Crystal record: MgZnCl4 (I41/amd)

This crystal was built from CdZnF4 (I41/amd; itself made from CdF2 by substitution) by replacing Cd by Hg, then replacing Hg by Mg, then replacing F by Cl.

We optimised the atoms and lattice with plane-wave PBE in VASP, keeping the symmetry. We then ran the hybrid HSE06@PBE (GPAW) on the result. For comparison we relaxed it with the machine-learned potential PET-MAD-S 1.6.

Computing times, on virtual CPUs of a shared server
Method | k-points | One run
PBE (VASP) | 6×6×6 | not given
HSE06@PBE (GPAW) | 4×4×4 | 12 min on 8 CPUs
PET-MAD-S 1.6 | n/a | under 1 s on 1 CPU
One run is the wall time to compute the 12-atom cell from scratch, at fixed geometry with those k-points, plus any analysis of its bands, orbitals and charges, which differs between methods.

A machine-learned potential finds that this structure, once disturbed, distorts and gains at least 333 meV per atom.

The crystal is tetragonal (I41/amd). Its primitive cell in extended XYZ format, in Å:
12
Lattice="-3.1651 3.1651 6.3298 3.1651 -3.1651 6.3298 3.1651 3.1651 -6.3298" pbc="T T T"
Cl 1.583 1.573 4.747
Cl 1.573 1.583 7.912
Cl -1.573 1.583 7.912
Cl 1.583 -1.573 4.747
Cl 1.583 1.592 -1.582
Cl 1.592 1.583 1.582
Cl 4.739 1.583 1.582
Cl 1.583 4.739 -1.582
Zn 3.165 0 3.165
Zn 0 0 6.33
Mg 0 0 0
Mg 0 3.165 3.165

Mg has 8 Cl at 2.75 Å; Zn has 8 Cl at 2.74 Å.

Property | PBE | HSE06@PBE | PET-MAD-S 1.6
Band gap (eV) | 1.61 | 2.84 | n/a
Formation energy (eV/atom) | −1.101 | n/a | −1.335
Volume per atom (Å³) | 21.14 | n/a | 20.56
Harmonic-mean electron mass (m_e) | 0.305 | n/a | n/a

In PBE the gap is direct; the valence edge is mainly Cl p; the conduction edge is mainly Zn s.

At 0 K, PET-MAD-S 1.6 finds it unstable, with imaginary vibration at the zone centre (down to 200i cm⁻¹).